Relaxed structures: La

The outermost plane of La on both faces of a (0001) film of La was replaced by Y, Sm or Gd. The film has 4 atoms in its cell. They relaxed, at the in-plane lattice that an earlier step gave it.

A (0001) film of La, about 12 Å thick, relaxed in PBEsol (VASP):
4
Lattice="3.666 0 0 -1.833 3.1749 0 0 0 21.9262" pbc="T T F"
La 0 2.117 6.571
La 1.833 1.058 9.392
La 0 2.117 12.534
La 1.833 1.058 15.356

A (0001) film of La, about 12 Å thick, relaxed in LDA (Quantum ESPRESSO):
4
Lattice="3.666 0 0 -1.833 3.1749 0 0 0 21.9262" pbc="T T F"
La 0 2.117 6.653
La 1.833 1.058 9.423
La 0 2.117 12.503
La 1.833 1.058 15.273

A (0001) film of La, about 12 Å thick, with Y for the outermost La, relaxed in PBEsol (VASP):
4
Lattice="3.666 0 0 -1.833 3.1749 0 0 0 21.7845" pbc="T T F"
Y 0 2.117 6.561
La 1.833 1.058 9.25
La 0 2.117 12.534
Y 1.833 1.058 15.223

A (0001) film of La, about 12 Å thick, with Y for the outermost La, relaxed in LDA (Quantum ESPRESSO):
4
Lattice="3.666 0 0 -1.833 3.1749 0 0 0 21.7845" pbc="T T F"
Y 0 2.117 6.648
La 1.833 1.058 9.286
La 0 2.117 12.498
Y 1.833 1.058 15.137

A (0001) film of La, about 12 Å thick, with Sm for the outermost La, spin-polarized, relaxed in PBEsol (VASP):
4
Lattice="3.666 0 0 -1.833 3.1749 0 0 0 21.7845" pbc="T T F"
Sm 0 2.117 6.438
La 1.833 1.058 9.401
La 0 2.117 12.384
Sm 1.833 1.058 15.347
